Relaxed structures: ZrAg4

In ZrAg4, a fraction x of the Zr atoms was replaced by Sc. Every composition used one cell of 10 atoms with 2 of these sites, and the atoms and the lattice relaxed.

ZrAg4 (I4/m), relaxed in rVV10 (VASP) (doubtful: the k-mesh, or the interpolation on it, may be too coarse):
{"group": "I4/m", "cell": {"a": 6.725, "c": 4.149}, "sites": [["Ag", "8h", 0.1017, 0.7005, 0.5], ["Zr", "2a", 0, 0, 0]]}

ZrAg4 (I4/m), relaxed in MS0 (VASP) (doubtful: the k-mesh, or the interpolation on it, may be too coarse):
{"group": "I4/m", "cell": {"a": 6.621, "c": 4.032}, "sites": [["Ag", "8h", 0.1027, 0.7, 0.5], ["Zr", "2a", 0, 0, 0]]}

ZrAg4 (I4/m), relaxed in r2SCAN+SOC (our DFT code) (doubtful: the k-mesh, or the interpolation on it, may be too coarse):
{"group": "I4/m", "cell": {"a": 6.638, "c": 4.077}, "sites": [["Ag", "8h", 0.102, 0.7, 0.5], ["Zr", "2a", 0, 0, 0]]}

ZrAg4 (I4/m), relaxed in HSE06 (our DFT code) (doubtful: the k-mesh, or the interpolation on it, may be too coarse):
{"group": "I4/m", "cell": {"a": 6.693, "c": 4.054}, "sites": [["Ag", "8h", 0.1029, 0.7006, 0.5], ["Zr", "2a", 0, 0, 0]]}

ZrAg4 (I4/m), relaxed in HISS (our DFT code) (doubtful: the k-mesh, or the interpolation on it, may be too coarse):
{"group": "I4/m", "cell": {"a": 6.697, "c": 4.044}, "sites": [["Ag", "8h", 0.1027, 0.7004, 0.5], ["Zr", "2a", 0, 0, 0]]}

ZrScAg8 (P4/m), relaxed in PBEsol (our DFT code):
{"group": "P4/m", "cell": {"a": 6.54, "c": 4.036}, "sites": [["Ag", "4j", 0.1994, 0.6017, 0], ["Ag", "4k", 0.0996, 0.2997, 0.5], ["Sc", "1a", 0, 0, 0], ["Zr", "1d", 0.5, 0.5, 0.5]]}

ZrScAg8 (P4/m), relaxed in rVV10 (VASP):
{"group": "P4/m", "cell": {"a": 6.716, "c": 4.126}, "sites": [["Ag", "4j", 0.1999, 0.6023, 0], ["Ag", "4k", 0.0997, 0.2989, 0.5], ["Sc", "1a", 0, 0, 0], ["Zr", "1d", 0.5, 0.5, 0.5]]}

ZrScAg8 (P4/m), relaxed in MS0 (VASP):
{"group": "P4/m", "cell": {"a": 6.588, "c": 4.044}, "sites": [["Ag", "4j", 0.1995, 0.6011, 0], ["Ag", "4k", 0.0998, 0.3005, 0.5], ["Sc", "1a", 0, 0, 0], ["Zr", "1d", 0.5, 0.5, 0.5]]}

ZrScAg8 (P4/m), relaxed in r2SCAN+SOC (our DFT code):
{"group": "P4/m", "cell": {"a": 6.624, "c": 4.06}, "sites": [["Ag", "4j", 0.1995, 0.6022, 0], ["Ag", "4k", 0.0997, 0.2997, 0.5], ["Sc", "1a", 0, 0, 0], ["Zr", "1d", 0.5, 0.5, 0.5]]}

ZrScAg8 (P4/m), relaxed in HSE06 (our DFT code):
{"group": "P4/m", "cell": {"a": 6.665, "c": 4.07}, "sites": [["Ag", "4j", 0.2004, 0.6023, 0], ["Ag", "4k", 0.1001, 0.2999, 0.5], ["Sc", "1a", 0, 0, 0], ["Zr", "1d", 0.5, 0.5, 0.5]]}

ZrScAg8 (P4/m), relaxed in HISS (our DFT code):
{"group": "P4/m", "cell": {"a": 6.666, "c": 4.066}, "sites": [["Ag", "4j", 0.2002, 0.6021, 0], ["Ag", "4k", 0.0998, 0.3003, 0.5], ["Sc", "1a", 0, 0, 0], ["Zr", "1d", 0.5, 0.5, 0.5]]}

ScAg4 (I4/m), relaxed in MS0 (VASP):
{"group": "I4/m", "cell": {"a": 6.569, "c": 4.054}, "sites": [["Ag", "8h", 0.099, 0.699, 0.5], ["Sc", "2a", 0, 0, 0]]}
